Relaxed structures: FeSi2

In FeSi2, one Si atom in 16 was replaced by Ag or Pt. All runs used one cell of 24 atoms, in which the atoms and the lattice relaxed.

Ag substituting for Si in FeSi2 (P4/mmm), 1 in 16, relaxed in r2SCAN:
{"group": "I4mm", "cell": {"a": 7.606, "c": 10.387}, "sites": [["Ag", "2a", 0, 0, 0.0931], ["Fe", "8d", 0, 0.2505, 0.7435], ["Fe", "8d", 0, 0.2581, 0.2623], ["Si", "2a", 0, 0, 0.3829], ["Si", "2a", 0, 0, 0.6117], ["Si", "2a", 0, 0, 0.8685], ["Si", "4b", 0, 0.5, 0.1162], ["Si", "4b", 0, 0.5, 0.3884], ["Si", "8c", 0.2442, 0.2442, 0.1164], ["Si", "8c", 0.2473, 0.2473, 0.8865]]}

Ag substituting for Si in FeSi2 (P4/mmm), 1 in 16, relaxed in PBEsol:
{"group": "I4mm", "cell": {"a": 7.584, "c": 10.396}, "sites": [["Ag", "2a", 0, 0, 0.0931], ["Fe", "8d", 0, 0.2507, 0.7431], ["Fe", "8d", 0, 0.2577, 0.2625], ["Si", "2a", 0, 0, 0.3834], ["Si", "2a", 0, 0, 0.611], ["Si", "2a", 0, 0, 0.8691], ["Si", "4b", 0, 0.5, 0.1156], ["Si", "4b", 0, 0.5, 0.3889], ["Si", "8c", 0.2437, 0.2437, 0.116], ["Si", "8c", 0.2472, 0.2472, 0.887]]}

Ag substituting for Si in FeSi2 (P4/mmm), 1 in 16, relaxed in HSE06:
{"group": "I4mm", "cell": {"a": 7.566, "c": 10.336}, "sites": [["Ag", "2a", 0, 0, 0.0916], ["Fe", "8d", 0, 0.2503, 0.7442], ["Fe", "8d", 0, 0.2585, 0.262], ["Si", "2a", 0, 0, 0.3812], ["Si", "2a", 0, 0, 0.6117], ["Si", "2a", 0, 0, 0.8673], ["Si", "4b", 0, 0.5, 0.1169], ["Si", "4b", 0, 0.5, 0.3883], ["Si", "8c", 0.2441, 0.2441, 0.1169], ["Si", "8c", 0.2478, 0.2478, 0.8864]]}

Pt substituting for Si in FeSi2 (P4/mmm), 1 in 16, relaxed in r2SCAN:
{"group": "I4mm", "cell": {"a": 7.579, "c": 10.388}, "sites": [["Fe", "8d", 0, 0.2506, 0.7429], ["Fe", "8d", 0, 0.2563, 0.2634], ["Pt", "2a", 0, 0, 0.0942], ["Si", "2a", 0, 0, 0.3853], ["Si", "2a", 0, 0, 0.6128], ["Si", "2a", 0, 0, 0.8745], ["Si", "4b", 0, 0.5, 0.1166], ["Si", "4b", 0, 0.5, 0.3884], ["Si", "8c", 0.2391, 0.2391, 0.1139], ["Si", "8c", 0.2472, 0.2472, 0.8857]]}

Pt substituting for Si in FeSi2 (P4/mmm), 1 in 16, relaxed in PBEsol:
{"group": "I4mm", "cell": {"a": 7.557, "c": 10.402}, "sites": [["Fe", "8d", 0, 0.2508, 0.7424], ["Fe", "8d", 0, 0.2558, 0.2636], ["Pt", "2a", 0, 0, 0.0941], ["Si", "2a", 0, 0, 0.3857], ["Si", "2a", 0, 0, 0.6119], ["Si", "2a", 0, 0, 0.8744], ["Si", "4b", 0, 0.5, 0.1161], ["Si", "4b", 0, 0.5, 0.3889], ["Si", "8c", 0.2391, 0.2391, 0.1137], ["Si", "8c", 0.2471, 0.2471, 0.8863]]}

Pt substituting for Si in FeSi2 (P4/mmm), 1 in 16, relaxed in HSE06:
{"group": "I4mm", "cell": {"a": 7.539, "c": 10.336}, "sites": [["Fe", "8d", 0, 0.2505, 0.7436], ["Fe", "8d", 0, 0.2567, 0.2631], ["Pt", "2a", 0, 0, 0.0927], ["Si", "2a", 0, 0, 0.3839], ["Si", "2a", 0, 0, 0.613], ["Si", "2a", 0, 0, 0.8735], ["Si", "4b", 0, 0.5, 0.1174], ["Si", "4b", 0, 0.5, 0.3882], ["Si", "8c", 0.2392, 0.2392, 0.1142], ["Si", "8c", 0.2475, 0.2475, 0.8854]]}

Pt substituting for Si in FeSi2 (P4/mmm), 1 in 16, relaxed in HSEsol:
{"group": "I4mm", "cell": {"a": 7.49, "c": 10.291}, "sites": [["Fe", "8d", 0, 0.2505, 0.7438], ["Fe", "8d", 0, 0.2563, 0.2629], ["Pt", "2a", 0, 0, 0.0929], ["Si", "2a", 0, 0, 0.3839], ["Si", "2a", 0, 0, 0.6131], ["Si", "2a", 0, 0, 0.8736], ["Si", "4b", 0, 0.5, 0.1176], ["Si", "4b", 0, 0.5, 0.3879], ["Si", "8c", 0.2394, 0.2394, 0.1144], ["Si", "8c", 0.2476, 0.2476, 0.8853]]}
